Relaxed structures: Fe3Rh2Co3Ga2

In Fe3Rh2Co3Ga2, every Rh atom was replaced by Ni, Ag or Ir. Each began in the structure of Fe3Rh2Co3Ga2, and the atoms and the lattice relaxed within its symmetry.

Fe3Ag2Co3Ga2 (P4mm), held on the lattice of Fe3Rh2Co3Ga2, spin-polarized, relaxed in PBE (VASP):
{"group": "P4mm", "cell": {"a": 2.931, "c": 14.578}, "sites": [["Ag", "1b", 0.5, 0.5, 0.2806], ["Ag", "1b", 0.5, 0.5, 0.5178], ["Co", "1b", 0.5, 0.5, 0.0824], ["Co", "1b", 0.5, 0.5, 0.7157], ["Co", "1b", 0.5, 0.5, 0.9036], ["Fe", "1a", 0, 0, 0.1646], ["Fe", "1a", 0, 0, 0.6337], ["Fe", "1a", 0, 0, 0.9914], ["Ga", "1a", 0, 0, 0.3991], ["Ga", "1a", 0, 0, 0.8111]]}
